Crystal record: MgCo2Sn (P4/mmm)

The starting structure is a calculated one from the Alexandria database (agm001213841).

Structure relaxed by PBEsol in the program VASP. Relaxed separately: the hybrid HSE06 (VASP), the machine-learned potential MACE-MPA-0 and r2SCAN (GPAW).

Computing times, on virtual CPUs of a shared Intel Xeon server
Method | k-points | One run
PBEsol (VASP) | 10×10×13 | not given
r2SCAN (GPAW) | 10×10×13 | 1.9 min on 6 CPUs
mBEEF (VASP) | 10×10×13 | not given
N12-SX (VASP) | 8×8×10 | not given
HSE06 (VASP) | 8×8×10 | not given
RPA@r2SCAN (VASP) | n/a | not given
MACE-MPA-0 | n/a | under 1 s on 1 CPU
PBEsol+DMFT (w2dynamics) | 18×14×14 | not given
One run is the wall time to compute the 4-atom cell from scratch, at fixed geometry with those k-points, plus any analysis of its bands, orbitals and charges, which differs between methods. N12-SX (VASP) takes its exact exchange from every second k-point along each axis. HSE06 (VASP) takes its exact exchange from every second k-point along each axis. The RPA's time for a cell covers about twenty starts of its program, on the primitive cell and several k-meshes, which count as one run. DMFT's k-points and times are for primitive cells, which can have fewer atoms, and one run covers its bands and all the iterations of its loop.

The properties listed below are for a state with no moment on Co. The Fermi velocity is from interpolated bands, which at times puts it 10 to 20% too low. HSE06 tends to make a metal's bands too wide and its moments too large, so a GGA is often nearer to measurement. The density of states is a broadened average over interpolated bands, and can be 20% or more from the value at the Fermi level itself.

The crystal is tetragonal (P4/mmm). Its primitive cell in extended XYZ format, in Å:
4
Lattice="4.1711 0 0 0 4.1711 0 0 0 3.1551" pbc="T T T"
Mg 0 0 0
Co 0 2.086 1.578
Co 2.086 0 1.578
Sn 2.086 2.086 0

Property | PBEsol | HSE06 | MACE-MPA-0 | r2SCAN
Formation energy (eV/atom) | −0.052 | 0.183 | −0.015 | 0.131
Volume per atom (Å³) | 13.72 | 13.64 | 14.19 | 13.87
Bulk modulus (GPa) | 144 | n/a | 111 | 145
Density of states at E_F (states/eV per atom) | 0.56 | 0.16 | n/a | 0.51
Shear modulus (GPa) | 75 | n/a | 63 | 80
Debye temperature from elasticity (K) | 428 | n/a | 392 | 440
Highest phonon at Γ (cm⁻¹) | 335 | n/a | 289 | n/a
Mean Fermi velocity (10⁵ m/s) | 2.3 | 7.9 | n/a | 2.3

It has no band gap in PBEsol, and the states at the Fermi level are mainly Co d. It has none in N12-SX or HSE06 either. Dynamical mean-field theory (PBEsol+DMFT in w2dynamics; U = 7.3 eV and J = 0.88 eV on Co d) describes the paramagnet at 600 K. Such results depend on U and J. The paramagnet is a Fermi liquid. It has a mass enhancement of 1.6 and no large unscreened d moment.

At 0 K, PBEsol finds no imaginary vibration at the zone centre. The RPA's numerical error is about 5 meV per atom in a crystal with a clear gap and 15 in one without, or at times three times that, so it doesn't resolve smaller differences. Its formation energies count from magnetic elements whose own energies can be 0.1 to 0.2 eV per atom off. In RPA@r2SCAN (VASP), at the PBEsol geometry and so with some strain energy, this crystal's formation energy from the elements is −0.005 eV/atom.